Relaxed structures: CdZn2O3

In CdZn2O3, one Zn atom in 10 was replaced by Al, Fe or Ga. All runs used one cell of 30 atoms, in which the atoms and the lattice relaxed.

CdZn2O3 (I-4m2), relaxed in r2SCAN:
{"group": "I-4m2", "cell": {"a": 3.315, "c": 14.347}, "sites": [["Cd", "2a", 0, 0, 0], ["O", "2d", 0, 0.5, 0.75], ["O", "4f", 0, 0.5, 0.0992], ["Zn", "4e", 0, 0, 0.3253]]}

CdZn2O3 (I-4m2), relaxed in r2SCAN+rVV10:
{"group": "I-4m2", "cell": {"a": 3.301, "c": 14.317}, "sites": [["Cd", "2a", 0, 0, 0], ["O", "2d", 0, 0.5, 0.75], ["O", "4f", 0, 0.5, 0.0993], ["Zn", "4e", 0, 0, 0.3253]]}

Al substituting for Zn in CdZn2O3 (I-4m2), 1 in 10, relaxed in r2SCAN:
30
Lattice="3.2963 6.5888 0 6.6008 -3.2986 0 1.6523 -4.9437 -7.2059" pbc="T T T"
Cd 8.242 -1.678 -7.203
Cd 4.958 -1.624 -7.203
O 6.61 -4.931 -5.791
O 3.32 -1.654 -5.755
O 6.6 -1.651 -5.752
O 9.88 -1.648 -5.755
O 6.59 1.63 -5.791
Zn 3.287 -3.311 -4.709
Zn 6.609 -3.302 -4.692
Zn 3.3 -0.002 -4.671
Zn 6.591 0 -4.692
Zn 9.913 0.01 -4.709
O 8.241 -3.265 -3.58
O 4.959 -0.037 -3.58
O 4.948 3.293 -3.596
O 4.944 -3.452 -3.524
O 8.256 0.15 -3.524
Zn 4.929 -1.679 -2.488
Zn 1.62 -1.637 -2.525
Zn 8.271 -1.623 -2.488
Zn 4.98 1.634 -2.525
Al 8.248 1.643 -2.528
O 6.765 1.634 -1.537
O 9.731 1.653 -1.537
O 3.256 -1.68 -1.436
O 6.6 -1.651 -1.439
O 3.343 1.677 -1.436
Cd 3.3 -0.002 -0.021
Cd 6.62 -0.002 0.001
Cd 9.876 3.289 0.001

Al substituting for Zn in CdZn2O3 (I-4m2), 1 in 10, relaxed in PBEsol:
30
Lattice="3.2941 6.5781 0 6.5886 -3.2892 0 1.6472 -4.9336 -7.191" pbc="T T T"
Cd 8.253 -4.93 -7.189
Cd 8.231 -1.669 -7.19
Cd 4.947 -1.621 -7.19
Cd 11.512 -1.648 -7.189
O 3.289 -4.946 -5.78
O 6.594 -4.921 -5.78
O 6.589 -1.645 -5.751
O 3.312 -1.648 -5.749
O 9.865 -1.642 -5.749
Zn 3.28 -3.301 -4.702
Zn 6.598 -3.292 -4.686
Zn 3.294 0 -4.665
Zn 6.58 0.002 -4.686
Zn 9.897 0.012 -4.702
O 8.227 -3.252 -3.574
O 4.95 -0.037 -3.574
O 4.941 3.289 -3.589
O 4.935 -3.433 -3.522
O 8.242 0.143 -3.522
Zn 4.921 -1.672 -2.476
Zn 1.618 -1.632 -2.518
Zn 8.256 -1.617 -2.476
Zn 4.971 1.632 -2.518
Al 8.236 1.644 -2.522
O 6.746 1.636 -1.529
O 9.725 1.652 -1.529
O 3.25 -1.673 -1.428
O 6.589 -1.645 -1.427
O 3.339 1.673 -1.428
Cd 3.294 0 -0.019

Al substituting for Zn in CdZn2O3 (I-4m2), 1 in 10, relaxed in r2SCAN+rVV10:
30
Lattice="3.2793 6.5611 0 6.5753 -3.2888 0 1.648 -4.9249 -7.1894" pbc="T T T"
Cd 8.207 -1.678 -7.187
Cd 4.94 -1.617 -7.187
O 6.585 -4.914 -5.778
O 6.562 1.619 -5.778
O 3.308 -1.648 -5.742
O 6.574 -1.648 -5.737
O 9.839 -1.647 -5.742
Zn 3.275 -3.299 -4.7
Zn 6.582 -3.292 -4.68
Zn 3.286 -0.003 -4.659
Zn 6.565 -0.003 -4.68
Zn 9.872 0.004 -4.7
O 8.209 -3.256 -3.572
O 4.938 -0.04 -3.572
O 4.926 3.277 -3.588
O 4.924 -3.439 -3.517
O 8.223 0.143 -3.517
Zn 4.909 -1.676 -2.484
Zn 1.613 -1.632 -2.518
Zn 8.239 -1.62 -2.484
Zn 4.959 1.625 -2.518
Al 8.213 1.633 -2.521
O 6.733 1.622 -1.531
O 9.693 1.644 -1.531
O 3.243 -1.677 -1.433
O 6.574 -1.648 -1.438
O 3.329 1.67 -1.433
Cd 3.286 -0.003 -0.022
Cd 6.592 -0.007 0.001
Cd 9.835 3.273 0.001

Fe substituting for Zn in CdZn2O3 (I-4m2), 1 in 10, spin-polarized, relaxed in r2SCAN:
30
Lattice="3.3142 6.6226 0 6.6301 -3.3122 0 1.658 -4.9674 -7.2189" pbc="T T T"
Cd 1.658 -4.959 -7.207
Cd 8.287 -4.976 -7.207
Cd 4.977 -1.656 -7.206
Cd 8.283 -1.656 -7.206
O 3.318 -4.972 -5.783
O 6.628 -4.963 -5.783
O 3.32 -1.653 -5.777
O 6.63 -1.656 -5.77
O 9.94 -1.659 -5.777
Zn 3.294 -3.31 -4.723
Zn 6.653 -3.312 -4.712
Zn 3.315 0 -4.691
Zn 6.607 -0.001 -4.712
Zn 9.966 -0.003 -4.723
O 4.969 -3.367 -3.581
O 8.284 -3.301 -3.597
O 4.976 -0.012 -3.597
O 8.29 0.054 -3.581
O 4.972 3.311 -3.604
Zn 1.665 -1.653 -2.53
Zn 8.296 -1.665 -2.494
Zn 4.964 -1.647 -2.494
Zn 4.965 1.652 -2.53
Fe 8.287 1.655 -2.539
O 6.706 1.651 -1.49
O 9.868 1.659 -1.49
O 3.298 -1.674 -1.434
O 6.63 -1.656 -1.436
O 3.332 1.674 -1.434
Cd 3.315 0 -0.008

Fe substituting for Zn in CdZn2O3 (I-4m2), 1 in 10, spin-polarized, relaxed in PBEsol:
30
Lattice="3.3058 6.6056 0 6.6134 -3.3036 0 1.6538 -4.9546 -7.2006" pbc="T T T"
Cd 8.268 -4.961 -7.191
Cd 8.263 -1.655 -7.189
Cd 4.963 -1.649 -7.189
Cd 4.958 1.656 -7.191
O 3.309 -4.96 -5.775
O 6.612 -4.95 -5.775
O 6.613 -1.652 -5.761
O 9.915 -1.655 -5.767
O 3.312 -1.65 -5.767
Zn 3.288 -3.304 -4.711
Zn 6.632 -3.304 -4.701
Zn 3.307 0 -4.682
Zn 6.594 0 -4.701
Zn 9.938 -0.001 -4.711
O 4.957 -3.353 -3.573
O 8.263 -3.291 -3.587
O 4.964 -0.013 -3.587
O 8.27 0.049 -3.573
O 4.959 3.302 -3.595
Zn 8.275 -1.658 -2.484
Zn 1.658 -1.648 -2.519
Zn 4.951 -1.646 -2.484
Zn 4.955 1.648 -2.519
Fe 8.266 1.651 -2.532
O 6.687 1.647 -1.481
O 9.845 1.655 -1.481
O 3.289 -1.67 -1.425
O 6.613 -1.652 -1.426
O 3.324 1.669 -1.425
Cd 3.307 0 -0.008

Fe substituting for Zn in CdZn2O3 (I-4m2), 1 in 10, spin-polarized, relaxed in r2SCAN+rVV10:
30
Lattice="3.3006 6.5965 0 6.603 -3.2991 0 1.6512 -4.9478 -7.2025" pbc="T T T"
Cd 8.252 -4.957 -7.191
Cd 1.653 -4.94 -7.191
Cd 8.249 -1.652 -7.189
Cd 4.957 -1.648 -7.189
O 3.305 -4.952 -5.769
O 6.6 -4.944 -5.769
O 9.899 -1.654 -5.764
O 3.306 -1.646 -5.764
O 6.603 -1.65 -5.756
Zn 3.281 -3.296 -4.712
Zn 6.624 -3.299 -4.701
Zn 3.301 0 -4.68
Zn 6.581 -0.001 -4.701
Zn 9.925 -0.004 -4.712
O 4.949 -3.351 -3.575
O 8.25 -3.288 -3.588
O 4.956 -0.012 -3.588
O 8.257 0.051 -3.575
O 4.952 3.298 -3.595
Zn 8.262 -1.658 -2.489
Zn 1.658 -1.647 -2.523
Zn 4.944 -1.642 -2.489
Zn 4.945 1.646 -2.523
Fe 8.253 1.648 -2.533
O 6.677 1.643 -1.486
O 9.829 1.653 -1.486
O 3.285 -1.669 -1.431
O 6.603 -1.65 -1.433
O 3.318 1.668 -1.431
Cd 3.301 0 -0.009

Ga substituting for Zn in CdZn2O3 (I-4m2), 1 in 10, relaxed in r2SCAN:
30
Lattice="3.3087 6.6135 0 6.6228 -3.3095 0 1.6571 -4.9615 -7.219" pbc="T T T"
Cd 8.288 -4.97 -7.209
Cd 4.971 -1.65 -7.209
Cd 8.273 -1.662 -7.209
Cd 11.58 -1.652 -7.209
O 3.311 -4.97 -5.79
O 6.625 -4.955 -5.79
O 3.322 -1.655 -5.771
O 6.622 -1.656 -5.77
O 9.922 -1.657 -5.771
Zn 3.291 -3.313 -4.723
Zn 6.644 -3.31 -4.711
Zn 3.311 -0.001 -4.688
Zn 6.6 -0.002 -4.711
Zn 9.953 0.002 -4.723
O 4.964 -3.396 -3.567
O 8.274 -3.289 -3.595
O 4.971 -0.022 -3.595
O 8.28 0.085 -3.567
O 4.965 3.306 -3.606
Zn 4.955 -1.657 -2.491
Zn 8.289 -1.654 -2.491
Zn 1.654 -1.648 -2.533
Zn 4.968 1.646 -2.533
Ga 8.277 1.651 -2.531
O 6.719 1.646 -1.5
O 9.834 1.656 -1.5
O 3.286 -1.675 -1.436
O 6.622 -1.656 -1.436
O 3.336 1.673 -1.436
Cd 3.311 -0.001 -0.011

Ga substituting for Zn in CdZn2O3 (I-4m2), 1 in 10, relaxed in PBEsol:
30
Lattice="3.3034 6.6025 0 6.6122 -3.3039 0 1.6544 -4.9532 -7.2034" pbc="T T T"
Cd 8.276 -4.963 -7.192
Cd 8.262 -1.656 -7.193
Cd 4.962 -1.65 -7.193
Cd 11.56 -1.647 -7.192
O 3.306 -4.962 -5.784
O 6.614 -4.946 -5.784
O 3.317 -1.652 -5.763
O 6.612 -1.653 -5.765
O 9.906 -1.654 -5.763
Zn 3.286 -3.309 -4.716
Zn 6.634 -3.304 -4.705
Zn 3.306 -0.001 -4.681
Zn 6.59 -0.002 -4.705
Zn 9.937 0.003 -4.716
O 4.957 -3.384 -3.562
O 8.261 -3.283 -3.588
O 4.963 -0.023 -3.588
O 8.267 0.078 -3.562
O 4.957 3.3 -3.598
Zn 4.948 -1.654 -2.482
Zn 8.276 -1.652 -2.482
Zn 1.652 -1.645 -2.526
Zn 4.959 1.643 -2.526
Ga 8.263 1.648 -2.52
O 6.7 1.643 -1.487
O 9.827 1.653 -1.487
O 3.281 -1.671 -1.428
O 6.612 -1.653 -1.427
O 3.33 1.669 -1.428
Cd 3.306 -0.001 -0.012

Ga substituting for Zn in CdZn2O3 (I-4m2), 1 in 10, relaxed in r2SCAN+rVV10:
30
Lattice="3.2925 6.586 0 6.5972 -3.2991 0 1.6524 -4.9426 -7.2033" pbc="T T T"
Cd 8.254 -4.953 -7.193
Cd 8.24 -1.661 -7.194
Cd 11.535 -1.65 -7.193
Cd 4.952 -1.643 -7.194
O 3.301 -4.952 -5.776
O 6.598 -4.938 -5.776
O 6.596 -1.652 -5.757
O 9.883 -1.655 -5.759
O 3.309 -1.649 -5.759
Zn 3.28 -3.3 -4.713
Zn 6.617 -3.299 -4.7
Zn 3.297 -0.002 -4.677
Zn 6.575 -0.005 -4.7
Zn 9.912 -0.004 -4.713
O 4.945 -3.383 -3.56
O 8.241 -3.279 -3.587
O 4.951 -0.025 -3.587
O 8.247 0.079 -3.56
O 4.944 3.291 -3.598
Zn 4.936 -1.654 -2.487
Zn 8.256 -1.65 -2.487
Zn 1.648 -1.642 -2.527
Zn 4.947 1.637 -2.527
Ga 8.242 1.641 -2.526
O 6.689 1.635 -1.497
O 9.795 1.646 -1.497
O 3.273 -1.671 -1.433
O 6.596 -1.652 -1.433
O 3.322 1.666 -1.433
Cd 3.297 -0.002 -0.012
